Relaxed structures: HfB2

One point defect at a time was put into strained HfB2: Hf vacancy; H interstitial. The perfect cell has 24 atoms. Its lattice was held, and the atoms relaxed.

HfB2 (P6/mmm), under +1.6% of biaxial strain in the (0001) plane, relaxed in LAK (VASP):
{"group": "P6/mmm", "cell": {"a": 3.176, "c": 3.487}, "sites": [["B", "2d", "1/3", "2/3", 0.5], ["Hf", "1a", 0, 0, 0]]}

HfB2 (P6/mmm), under +1.6% of biaxial strain in the (0001) plane, relaxed in PBE (CP2K):
{"group": "P6/mmm", "cell": {"a": 3.176, "c": 3.455}, "sites": [["B", "2d", "1/3", "2/3", 0.5], ["Hf", "1a", 0, 0, 0]]}

A neutral Hf vacancy in HfB2 (P6/mmm), under +1.6% of biaxial strain in the (0001) plane, 24-atom cell, relaxed in PBEsol (Quantum ESPRESSO):
{"group": "P6/mmm", "cell": {"a": 6.352, "c": 6.841}, "sites": [["B", "4h", "1/3", "2/3", 0.2523], ["B", "12o", 0.1664, 0.3328, 0.2493], ["Hf", "1b", 0, 0, 0.5], ["Hf", "3f", 0, 0.5, 0], ["Hf", "3g", 0, 0.5, 0.5]]}

A neutral Hf vacancy in HfB2 (P6/mmm), under +1.6% of biaxial strain in the (0001) plane, 24-atom cell, relaxed in LAK (VASP):
{"group": "P6/mmm", "cell": {"a": 6.352, "c": 6.974}, "sites": [["B", "4h", "1/3", "2/3", 0.253], ["B", "12o", 0.1663, 0.3326, 0.2493], ["Hf", "1b", 0, 0, 0.5], ["Hf", "3f", 0, 0.5, 0], ["Hf", "3g", 0, 0.5, 0.5]]}

A neutral Hf vacancy in HfB2 (P6/mmm), under +1.6% of biaxial strain in the (0001) plane, 24-atom cell, relaxed in PBE (CP2K):
{"group": "P6/mmm", "cell": {"a": 6.352, "c": 6.909}, "sites": [["B", "4h", "1/3", "2/3", 0.2529], ["B", "12o", 0.1663, 0.3327, 0.2494], ["Hf", "1b", 0, 0, 0.5], ["Hf", "3f", 0, 0.5, 0], ["Hf", "3g", 0, 0.5, 0.5]]}

A neutral H interstitial in HfB2 (P6/mmm), under +1.6% of biaxial strain in the (0001) plane, 24-atom cell, relaxed in PBEsol (Quantum ESPRESSO):
{"group": "P3m1", "cell": {"a": 6.352, "c": 6.841}, "sites": [["B", "1a", 0, 0, 0.2642], ["B", "1a", 0, 0, 0.7508], ["B", "1c", "2/3", "1/3", 0.2583], ["B", "1c", "2/3", "1/3", 0.7563], ["B", "3d", 0.0001, 0.5, 0.7569], ["B", "3d", 0.0003, 0.5001, 0.2584], ["B", "3d", 0.1664, 0.3327, 0.7577], ["B", "3d", 0.1684, 0.3369, 0.2616], ["H", "1a", 0, 0, 0.0565], ["Hf", "1b", "1/3", "2/3", 0.0082], ["Hf", "1b", "1/3", "2/3", 0.5087], ["Hf", "3d", 0.3337, 0.1669, 0.5073], ["Hf", "3d", 0.3397, 0.1698, 0.007]]}

A neutral H interstitial in HfB2 (P6/mmm), under +1.6% of biaxial strain in the (0001) plane, 24-atom cell, relaxed in LAK (VASP):
{"group": "P3m1", "cell": {"a": 6.352, "c": 6.974}, "sites": [["B", "1a", 0, 0, 0.2635], ["B", "1a", 0, 0, 0.7493], ["B", "1c", "2/3", "1/3", 0.2579], ["B", "1c", "2/3", "1/3", 0.7566], ["B", "3d", 0.0001, 0.5, 0.7565], ["B", "3d", 0.0002, 0.5001, 0.2581], ["B", "3d", 0.1662, 0.3324, 0.7578], ["B", "3d", 0.1685, 0.3369, 0.2621], ["H", "1a", 0, 0, 0.0615], ["Hf", "1b", "1/3", "2/3", 0.0078], ["Hf", "1b", "1/3", "2/3", 0.5085], ["Hf", "3d", 0.3336, 0.1668, 0.5072], ["Hf", "3d", 0.3393, 0.1697, 0.0066]]}

A neutral H interstitial in HfB2 (P6/mmm), under +1.6% of biaxial strain in the (0001) plane, 24-atom cell, relaxed in PBE (CP2K):
{"group": "P3m1", "cell": {"a": 6.352, "c": 6.909}, "sites": [["B", "1a", 0, 0, 0.2642], ["B", "1a", 0, 0, 0.7495], ["B", "1c", "2/3", "1/3", 0.258], ["B", "1c", "2/3", "1/3", 0.7565], ["B", "3d", 0, 0.5, 0.7568], ["B", "3d", 0.0002, 0.5001, 0.2583], ["B", "3d", 0.1663, 0.3325, 0.7577], ["B", "3d", 0.1685, 0.337, 0.262], ["H", "1a", 0, 0, 0.0589], ["Hf", "1b", "1/3", "2/3", 0.008], ["Hf", "1b", "1/3", "2/3", 0.5087], ["Hf", "3d", 0.3337, 0.1669, 0.5071], ["Hf", "3d", 0.3392, 0.1696, 0.0068]]}
